Relaxed structures: MoN

Films of MoN with (11-20) faces were cut to different thicknesses. Each has the bulk's composition, and bare surfaces. The in-plane lattice was held at the bulk's, and all atoms relaxed.

The (11-20) surface of MoN (P-6m2), 4.3 Å film, relaxed in PBE (VASP):
6
Lattice="4.9768 0 0 0 2.8518 0 0 0 15.8734" pbc="T T F"
N 4.097 1.426 6.576
Mo 2.609 0 6.668
Mo 4.925 0 7.937
N 1.57 1.426 7.937
Mo 2.609 0 9.205
N 4.097 1.426 9.297

The (11-20) surface of MoN (P-6m2), 5.7 Å film, relaxed in PBE (VASP):
8
Lattice="4.9768 0 0 0 2.8518 0 0 0 17.31" pbc="T T F"
N 4.091 1.426 6.575
Mo 2.608 0 6.688
Mo 4.955 0 7.893
N 1.617 1.426 7.906
Mo 2.466 0 9.417
N 4.106 1.426 9.404
Mo 0.12 0 10.622
N 1.603 1.426 10.735

The (11-20) surface of MoN (P-6m2), 7.2 Å film, relaxed in PBE (VASP):
10
Lattice="4.9768 0 0 0 2.8518 0 0 0 18.7467" pbc="T T F"
N 4.111 1.426 6.567
Mo 2.615 0 6.663
Mo 4.95 0 7.894
N 1.618 1.426 7.923
Mo 2.45 0 9.373
N 4.141 1.426 9.373
N 1.618 1.426 10.824
Mo 4.95 0 10.853
Mo 2.615 0 12.084
N 4.111 1.426 12.18

The (11-20) surface of MoN (P-6m2), 8.6 Å film, relaxed in PBE (VASP):
12
Lattice="4.9768 0 0 0 2.8518 0 0 0 20.1834" pbc="T T F"
N 4.13 1.426 6.559
Mo 2.615 0 6.682
Mo 4.942 0 7.871
N 1.609 1.426 7.901
Mo 2.469 0 9.365
N 4.142 1.426 9.392
Mo 4.958 0 10.818
N 1.653 1.426 10.791
Mo 2.454 0 12.312
N 4.097 1.426 12.282
Mo 0.126 0 13.502
N 1.642 1.426 13.625
